Relaxed structures: Nb4IrPd3Si4

One point defect at a time was put into Nb4IrPd3Si4: Si vacancy (site 4 of 4); Pd-on-Nb antisite (site 2 of 4); C interstitial. The perfect cell has 24 atoms. Its lattice was held, and the atoms relaxed.

A neutral Si vacancy (site 4 of 4) in Nb4IrPd3Si4 (Pm), 24-atom cell, relaxed in r2SCAN:
23
Lattice="6.4478 3.7728 -0.0171 -6.4478 3.7728 0.0171 -0.02 3.7728 7.392" pbc="T T T"
Pd 0.942 1.886 0.492
Pd 0.97 5.659 0.466
Si -1.527 1.886 0.962
Si -1.534 5.659 0.954
Nb 3.006 3.74 1.336
Nb -3.442 3.805 1.353
Nb -0.135 3.753 2.483
Nb -0.135 7.565 2.483
Si 1.739 5.659 2.817
Pd -2.324 5.659 3.216
Pd 4.178 5.659 3.246
Ir 2.253 3.682 4.117
Ir 2.253 7.637 4.117
Si -1.741 3.782 4.636
Si -1.741 7.536 4.636
Nb 0.299 9.432 4.774
Nb 0.164 5.659 4.931
Nb -3.084 5.659 6.087
Nb 3.33 5.659 6.074
Si 1.49 7.542 6.438
Si -4.958 7.549 6.455
Pd 5.472 7.533 6.917
Pd -0.975 7.558 6.934

A neutral Si vacancy (site 4 of 4) in Nb4IrPd3Si4 (Pm), 24-atom cell, relaxed in PBEsol:
23
Lattice="6.3965 3.7659 -0.015 -6.3965 3.7659 0.015 -0.0175 3.7659 7.355" pbc="T T T"
Pd 0.938 1.883 0.494
Pd 0.964 5.649 0.466
Si -1.513 5.649 0.948
Si -1.528 1.883 0.951
Nb 2.976 3.717 1.335
Nb -3.42 3.815 1.35
Nb -0.131 3.73 2.462
Nb -0.131 7.568 2.462
Si 1.714 5.649 2.799
Pd -2.292 5.649 3.206
Pd 4.142 5.649 3.228
Ir 2.232 3.667 4.086
Ir 2.232 7.631 4.086
Si -1.718 3.773 4.613
Si -1.718 7.525 4.613
Nb 0.29 9.415 4.766
Nb 0.171 5.649 4.918
Nb -3.057 5.649 6.049
Nb 3.311 5.649 6.038
Si -4.913 7.534 6.423
Si 1.483 7.529 6.408
Pd -0.967 7.54 6.906
Pd 5.429 7.523 6.891

A neutral Pd-on-Nb antisite (site 2 of 4) in Nb4IrPd3Si4 (Pm), 24-atom cell, relaxed in r2SCAN:
24
Lattice="6.4478 3.7728 -0.0171 -6.4478 3.7728 0.0171 -0.02 3.7728 7.392" pbc="T T T"
Pd 0.954 1.869 0.472
Pd 0.954 5.676 0.472
Si -1.507 1.898 0.94
Si -1.507 5.647 0.94
Nb -3.405 3.773 1.327
Nb 3.102 3.773 1.254
Nb -0.18 7.546 2.506
Pd -0.218 3.773 2.561
Si 1.654 5.632 2.76
Si -4.794 5.686 2.777
Pd 4.162 5.644 3.218
Pd -2.286 5.675 3.235
Ir 2.249 3.773 4.101
Ir 2.315 7.546 4.111
Si -1.704 3.773 4.607
Si -1.793 7.546 4.661
Nb 0.186 5.732 4.936
Nb 0.186 9.359 4.936
Nb -3.077 5.609 6.109
Nb 3.37 5.709 6.092
Si -4.923 7.546 6.431
Si 1.499 7.546 6.427
Pd -1.009 7.546 6.926
Pd 5.53 7.546 6.902

A neutral Pd-on-Nb antisite (site 2 of 4) in Nb4IrPd3Si4 (Pm), 24-atom cell, relaxed in PBEsol:
24
Lattice="6.3965 3.7659 -0.015 -6.3965 3.7659 0.015 -0.0175 3.7659 7.355" pbc="T T T"
Pd 0.946 1.867 0.46
Pd 0.946 5.665 0.46
Si -1.497 1.897 0.937
Si -1.497 5.635 0.937
Nb -3.382 3.766 1.325
Nb 3.069 3.766 1.261
Pd -0.214 3.766 2.533
Nb -0.18 7.532 2.481
Si 1.635 5.624 2.739
Si -4.761 5.674 2.754
Pd 4.133 5.636 3.209
Pd -2.264 5.662 3.224
Ir 2.232 3.766 4.078
Ir 2.292 7.532 4.093
Si -1.682 3.766 4.586
Si -1.764 7.532 4.636
Nb 0.189 5.712 4.917
Nb 0.189 9.352 4.917
Nb -3.046 5.603 6.074
Nb 3.35 5.695 6.059
Si -4.878 7.532 6.404
Si 1.491 7.532 6.4
Pd -0.996 7.532 6.892
Pd 5.48 7.532 6.879

A neutral C interstitial in Nb4IrPd3Si4 (Pm), 24-atom cell, relaxed in r2SCAN:
25
Lattice="6.4478 3.7728 -0.0171 -6.4478 3.7728 0.0171 -0.02 3.7728 7.392" pbc="T T T"
Pd 1.003 1.856 0.501
Pd 1.003 5.689 0.501
Si -1.461 1.869 1.005
Si -1.461 5.676 1.005
Nb -3.342 3.773 1.251
Nb 3.068 3.773 1.277
Nb -0.181 3.773 2.508
Nb -0.185 7.546 2.521
Si -4.707 5.661 2.8
Si 1.741 5.657 2.783
Pd 4.169 5.64 3.266
Pd -2.279 5.678 3.283
Ir 2.292 7.546 4.132
Ir 2.241 3.773 4.183
Si -1.7 3.773 4.612
Si -1.762 7.546 4.688
Nb 0.181 5.707 4.902
Nb 0.181 9.384 4.902
Nb -3.08 5.513 6.172
Nb 3.368 5.805 6.155
C -3.138 7.546 6.219
Si -5.106 7.546 6.442
Si 1.432 7.546 6.466
Pd 5.451 7.546 6.91
Pd -0.939 7.546 6.958

A neutral C interstitial in Nb4IrPd3Si4 (Pm), 24-atom cell, relaxed in PBEsol:
25
Lattice="6.3965 3.7659 -0.015 -6.3965 3.7659 0.015 -0.0175 3.7659 7.355" pbc="T T T"
Pd 0.987 1.86 0.494
Pd 0.987 5.672 0.494
Si -1.457 1.864 0.998
Si -1.457 5.667 0.998
Nb -3.325 3.766 1.242
Nb 3.04 3.766 1.282
Nb -0.17 3.766 2.49
Nb -0.178 7.532 2.494
Si 1.723 5.644 2.765
Si -4.674 5.653 2.78
Pd 4.141 5.636 3.25
Pd -2.255 5.662 3.265
Ir 2.269 7.532 4.111
Ir 2.236 3.766 4.174
Si -1.677 3.766 4.592
Si -1.725 7.532 4.644
Nb 0.188 5.688 4.886
Nb 0.188 9.375 4.886
Nb -3.059 5.504 6.131
Nb 3.338 5.794 6.116
C -3.085 7.532 6.206
Si -5.06 7.532 6.424
Si 1.424 7.532 6.441
Pd -0.954 7.532 6.919
Pd 5.402 7.532 6.884
